MgAu2F8 (C2/m)

The starting structure is a calculated one from the Alexandria database (agm005929497).

We optimised the atoms and lattice with plane-wave r2SCAN+D3(BJ) in our DFT code, keeping the symmetry. For comparison we relaxed it with the hybrid HSE06+D3(BJ) (our DFT code), rVV10 (our DFT code) and the machine-learned potential SevenNet-l3i5+D3(BJ).

Computing times, on virtual CPUs of a shared AMD EPYC server
Method | k-points | One run
r2SCAN+D3(BJ) (our DFT code) | 5×5×5 | 42 s on 1 CPU
r2SCAN+D3(BJ) (VASP) | 5×5×5 | not given
rVV10 (our DFT code) | 5×5×5 | 25 s on 1 CPU
r2SCAN (VASP) | 5×5×5 | not given
TASK (VASP) | 5×5×5 | not given
PBE0 (VASP) | 3×3×3 | not given
HSE06+D3(BJ) (our DFT code) | 3×3×3 | 44 s on 1 CPU
SevenNet-l3i5+D3(BJ) | n/a | under 1 s on 1 CPU
One run is the wall time to compute the 11-atom cell from scratch, at fixed geometry with those k-points, plus any analysis of its bands, orbitals and charges, which differs between methods. Semilocal runs correct the energies, forces and stresses of HSE06+D3(BJ) (our DFT code) for a coarse k-mesh, and a single run's time leaves them out.

HSE06+D3(BJ) (our DFT code): In tests on layered crystals, this functional made a layer's own lattice about 1% too small, and put the layers about 3% too close. The HSE06+D3(BJ) k-mesh is coarse, which can put its gap about 0.05 eV off.

Monoclinic, C2/m (No. 12), with a = 8.865 Å, b = 6.447 Å, c = 5.371 Å, β = 102.4°
F 4i (0.134, 0, 0.753), 4i (0.432, 0, 0.257), 8j (0.141, 0.199, 0.235)
Mg 2a (0, 0, 0)
Au 4i (0.647, 0, 0.254)

Mg has 6 F at 1.96 to 2.03 Å; Au has 4 F at 1.91 to 1.95 Å.

Property | r2SCAN+D3(BJ) | HSE06+D3(BJ) | rVV10 | SevenNet-l3i5+D3(BJ)
Band gap (eV) | 2.13 | 3.92 | 1.47 | n/a
Formation energy (eV/atom) | −1.888 | −1.713 | −1.817 | −1.709
Volume per atom (Å³) | 13.62 | 13.97 | 14.08 | 14.15
Harmonic-mean electron mass (m_e) | n/a | 1.183 | n/a | n/a
Highest TO phonon at Γ (cm⁻¹) | 615 | 639 | 574 | 579

In r2SCAN+D3(BJ) the gap is indirect; the valence edge is mainly Au d and F p; the conduction edge is mainly Au d and F p.

At 0 K, r2SCAN+D3(BJ) finds no imaginary vibration at the zone centre, though r2SCAN+D3(BJ) in the program VASP finds a vibration that is very soft or unstable.